Relaxed structures: MoReS4

Sheets with different numbers of (010) layers were taken from layered MoReS4, stacked as in the bulk. Indices refer to the conventional cell of the ordered crystal (Pmmn). On the hexagonal axes of the simpler crystal in which Mo and Re aren't told apart, (010) is of the type {0001}. Each sheet stands free in vacuum, and its atoms and in-plane lattice relaxed.

A sheet of MoReS4 (Pmmn), 4 layers, relaxed in PBE+D3(BJ):
24
Lattice="5.4546 0 0 0 3.1125 0 0 0 34.3636" pbc="T T F"
S 2.268 0 6.501
S 4.987 1.556 6.633
Re 0.561 0 8.144
Mo 3.07 1.556 8.145
S 4.989 1.556 9.666
S 2.266 0 9.791
S 3.192 1.556 12.533
S 0.465 0 12.646
Mo 2.377 0 14.169
Re 4.908 1.556 14.17
S 0.467 0 15.689
S 3.192 1.556 15.803
S 2.263 0 18.561
S 4.988 1.556 18.674
Re 0.547 0 20.194
Mo 3.078 1.556 20.195
S 4.989 1.556 21.718
S 2.263 0 21.83
S 3.189 1.556 24.573
S 0.466 0 24.698
Mo 2.385 0 26.218
Re 4.894 1.556 26.22
S 0.467 0 27.73
S 3.186 1.556 27.862
